Relaxed structures: CdAgCu

Biaxial strain was applied to CdAgCu in the (010) plane. Positive strain is tensile. Indices refer to the conventional cell of the ordered crystal (Imma). The atoms and the rest of the lattice relaxed, so that the only stress is the imposed one.

CdAgCu (Imma), -2% biaxial strain in the (010) plane, relaxed in PBEsol (GPAW):
{"group": "Imma", "cell": {"a": 4.859, "b": 5.671, "c": 7.025}, "sites": [["Ag", "4a", 0, 0, 0], ["Cd", "4e", 0, 0.25, 0.3821], ["Cu", "4d", 0.25, 0.25, 0.75]]}

CdAgCu (Imma), -1% biaxial strain in the (010) plane, relaxed in PBEsol (GPAW):
{"group": "Imma", "cell": {"a": 4.909, "b": 5.599, "c": 7.096}, "sites": [["Ag", "4a", 0, 0, 0], ["Cd", "4e", 0, 0.25, 0.3819], ["Cu", "4d", 0.25, 0.25, 0.75]]}

CdAgCu (Imma), +1% biaxial strain in the (010) plane, relaxed in PBEsol (GPAW):
{"group": "Imma", "cell": {"a": 5.008, "b": 5.461, "c": 7.24}, "sites": [["Ag", "4a", 0, 0, 0], ["Cd", "4e", 0, 0.25, 0.3812], ["Cu", "4d", 0.25, 0.25, 0.75]]}

CdAgCu (Imma), +2% biaxial strain in the (010) plane, relaxed in PBEsol (GPAW):
{"group": "Imma", "cell": {"a": 5.057, "b": 5.393, "c": 7.311}, "sites": [["Ag", "4a", 0, 0, 0], ["Cd", "4e", 0, 0.25, 0.3807], ["Cu", "4d", 0.25, 0.25, 0.75]]}

CdAgCu (Imma), +2% biaxial strain in the (010) plane, other dimensions held, relaxed in PBEsol (GPAW):
{"group": "Imma", "cell": {"a": 5.057, "b": 5.532, "c": 7.311}, "sites": [["Ag", "4a", 0, 0, 0], ["Cd", "4e", 0, 0.25, 0.3825], ["Cu", "4d", 0.25, 0.25, 0.75]]}
